Crystal record: Fe3CoPt2Ni2 (Pmmm)

The starting structure is that of Fe3Pt2Ni3 (Pmmm), with 1/3 of the Ni replaced by Co in one ordered arrangement.

Method
The geometry is from PBEsol (VASP, 450 eV cutoff) under symmetry constraints. Single-point runs followed with r2SCAN (VASP). Values from the machine-learned potential MACE-MPA-0 follow a separate relaxation.

Computing times, on virtual CPUs of a shared Intel Xeon server
Method | k-points | One run
PBEsol (VASP) | 11×11×6 | not given
r2SCAN (VASP) | 11×11×6 | not given
MACE-MPA-0 | n/a | under 1 s on 1 CPU
PBEsol+DMFT (w2dynamics) | 10×10×6 | 13 min on 16 CPUs
One run is the wall time to compute the 8-atom cell from scratch, at fixed geometry with those k-points, plus any analysis of its bands, orbitals and charges, which differs between methods. DMFT's k-points and times are for primitive cells, which can have fewer atoms, and one run covers its bands and all the iterations of its loop.

The density of states is a broadened average over interpolated bands, and can be 20% or more from the value at the Fermi level itself. Bulk Fe3CoPt2Ni2 was computed with parallel spins. At its relaxed geometry under PBEsol, one antiparallel start ends about 45 meV per magnetic atom higher, and no other order was tried. The k-mesh alone can make changes of about 3% in the density of states, so its trend here is hardly resolved.

Properties
Property | PBEsol | MACE-MPA-0 | r2SCAN
Formation energy (eV/atom) | −0.132 | −0.149 | n/a
Spin moment per atom (μB) | 1.48 | n/a | 1.62
Volume per atom (Å³) | 12.02 | 12.74 | n/a
Bulk modulus (GPa) | n/a | 208 | n/a
Density of states at E_F (states/eV per atom) | 0.78 | n/a | 0.53

It has no band gap in PBEsol, and the states at the Fermi level are mainly Fe d and Ni d. Dynamical mean-field theory (PBEsol+DMFT in w2dynamics; U = 7.3 eV and J = 0.88 eV on Co d; U = 6.6 eV and J = 0.82 eV on Fe d; U = 8.5 eV and J = 0.93 eV on Ni d) describes the paramagnet at 600 K. Such results depend on U and J. The paramagnet is a bad metal, in which d electrons of Fe scatter too strongly to form quasiparticles, so it has no mass enhancement. It has unscreened d moments of up to 2.4 μB.

Stability
At 0 K, MACE-MPA-0 finds no imaginary vibration in a supercell of 32 atoms.

Structure
The crystal is orthorhombic (Pmmm). Its primitive cell in extended XYZ format, in Å:
8
Lattice="0 0 -3.6716 -3.6537 0 0 0 7.169 0" pbc="T T T"
Fe -1.827 1.763 -1.836
Fe -1.827 5.406 -1.836
Fe -1.827 3.584 0
Co 0 0 -1.836
Ni -1.827 0 0
Ni 0 3.584 -1.836
Pt 0 1.78 0
Pt 0 5.389 0